Relaxed structures: InGaAl2N4

Hydrostatic pressure was applied to InGaAl2N4. The atoms and the lattice relaxed at each pressure.

InGaAl2N4 (R-3m), at 5 GPa, relaxed in r2SCAN (VASP):
{"group": "R-3m", "cell": {"a": 2.979, "c": 29.472}, "sites": [["Al", "6c", 0, 0, 0.2467], ["Ga", "3b", 0, 0, 0.5], ["In", "3a", 0, 0, 0], ["N", "6c", 0, 0, 0.125], ["N", "6c", 0, 0, 0.3827]]}

InGaAl2N4 (R-3m), at 5 GPa, relaxed in PBEsol (VASP):
{"group": "R-3m", "cell": {"a": 2.979, "c": 29.458}, "sites": [["Al", "6c", 0, 0, 0.2467], ["Ga", "3b", 0, 0, 0.5], ["In", "3a", 0, 0, 0], ["N", "6c", 0, 0, 0.1251], ["N", "6c", 0, 0, 0.3827]]}

InGaAl2N4 (R-3m), at 10 GPa, relaxed in r2SCAN (VASP):
{"group": "R-3m", "cell": {"a": 2.96, "c": 29.298}, "sites": [["Al", "6c", 0, 0, 0.2466], ["Ga", "3b", 0, 0, 0.5], ["In", "3a", 0, 0, 0], ["N", "6c", 0, 0, 0.125], ["N", "6c", 0, 0, 0.3828]]}

InGaAl2N4 (R-3m), at 10 GPa, relaxed in PBEsol (VASP):
{"group": "R-3m", "cell": {"a": 2.96, "c": 29.276}, "sites": [["Al", "6c", 0, 0, 0.2467], ["Ga", "3b", 0, 0, 0.5], ["In", "3a", 0, 0, 0], ["N", "6c", 0, 0, 0.1251], ["N", "6c", 0, 0, 0.3828]]}

InGaAl2N4 (R-3m), at 20 GPa, relaxed in r2SCAN (VASP):
{"group": "R-3m", "cell": {"a": 2.928, "c": 28.985}, "sites": [["Al", "6c", 0, 0, 0.2466], ["Ga", "3b", 0, 0, 0.5], ["In", "3a", 0, 0, 0], ["N", "6c", 0, 0, 0.1251], ["N", "6c", 0, 0, 0.3829]]}

InGaAl2N4 (R-3m), at 20 GPa, relaxed in PBEsol (VASP):
{"group": "R-3m", "cell": {"a": 2.926, "c": 28.95}, "sites": [["Al", "6c", 0, 0, 0.2466], ["Ga", "3b", 0, 0, 0.5], ["In", "3a", 0, 0, 0], ["N", "6c", 0, 0, 0.1251], ["N", "6c", 0, 0, 0.3829]]}
